Relaxed structures: ZnSnO2

Hydrostatic pressure was applied to ZnSnO2. The atoms and the lattice relaxed at each pressure.

ZnSnO2 (P4mm), unstable to distortion according to a learned potential, relaxed in rev-vdW-DF2 (VASP):
{"group": "P4mm", "cell": {"a": 3.882, "c": 4.576}, "sites": [["O", "2c", 0, 0.5, 0.0308], ["Sn", "1b", 0.5, 0.5, 0.7875], ["Zn", "1a", 0, 0, 0.151]]}

ZnSnO2 (P4mm), unstable to distortion according to a learned potential, relaxed in LDA (GPAW):
{"group": "P4mm", "cell": {"a": 3.781, "c": 4.456}, "sites": [["O", "2c", 0, 0.5, 0.0306], ["Sn", "1b", 0.5, 0.5, 0.7852], ["Zn", "1a", 0, 0, 0.1537]]}

ZnSnO2 (P4mm), at 2 GPa, relaxed in rev-vdW-DF2 (VASP):
{"group": "P4mm", "cell": {"a": 3.863, "c": 4.252}, "sites": [["O", "2c", 0, 0.5, 0.0322], ["Sn", "1b", 0.5, 0.5, 0.7704], ["Zn", "1a", 0, 0, 0.1651]]}

ZnSnO2 (P4mm), at 2 GPa, relaxed in LDA (GPAW):
{"group": "P4mm", "cell": {"a": 3.761, "c": 4.187}, "sites": [["O", "2c", 0, 0.5, 0.0311], ["Sn", "1b", 0.5, 0.5, 0.7701], ["Zn", "1a", 0, 0, 0.1677]]}

ZnSnO2 (P4mm), at 4 GPa, relaxed in rev-vdW-DF2 (VASP):
{"group": "P4mm", "cell": {"a": 3.849, "c": 4.061}, "sites": [["O", "2c", 0, 0.5, 0.0332], ["Sn", "1b", 0.5, 0.5, 0.7591], ["Zn", "1a", 0, 0, 0.1745]]}

ZnSnO2 (P4mm), at 4 GPa, relaxed in LDA (GPAW):
{"group": "P4mm", "cell": {"a": 3.745, "c": 4.031}, "sites": [["O", "2c", 0, 0.5, 0.0313], ["Sn", "1b", 0.5, 0.5, 0.7603], ["Zn", "1a", 0, 0, 0.1771]]}

ZnSnO2 (P4mm), at 6 GPa, relaxed in rev-vdW-DF2 (VASP):
{"group": "P4mm", "cell": {"a": 3.835, "c": 3.933}, "sites": [["O", "2c", 0, 0.5, 0.0336], ["Sn", "1b", 0.5, 0.5, 0.7506], ["Zn", "1a", 0, 0, 0.1821]]}

ZnSnO2 (P4mm), at 6 GPa, relaxed in LDA (GPAW):
{"group": "P4mm", "cell": {"a": 3.731, "c": 3.919}, "sites": [["O", "2c", 0, 0.5, 0.0313], ["Sn", "1b", 0.5, 0.5, 0.7527], ["Zn", "1a", 0, 0, 0.1848]]}
